Relaxed structures: TiHf2NbO8

In TiHf2NbO8, every Nb atom was replaced by V or Ta. Each began in the structure of TiHf2NbO8, and the atoms and the lattice relaxed within its symmetry.

TiHf2VO8 (Pmmm), held on the lattice of TiHf2NbO8, spin-polarized, relaxed in LDA (VASP):
{"group": "Pmmm", "cell": {"a": 3.082, "b": 6.652, "c": 6.721}, "sites": [["Hf", "1c", 0, 0, 0.5], ["Hf", "1e", 0, 0.5, 0], ["O", "2o", 0.5, 0.2966, 0], ["O", "2p", 0.5, 0.2059, 0.5], ["O", "2q", 0, 0, 0.1869], ["O", "2r", 0, 0.5, 0.3173], ["Ti", "1b", 0.5, 0, 0], ["V", "1h", 0.5, 0.5, 0.5]]}
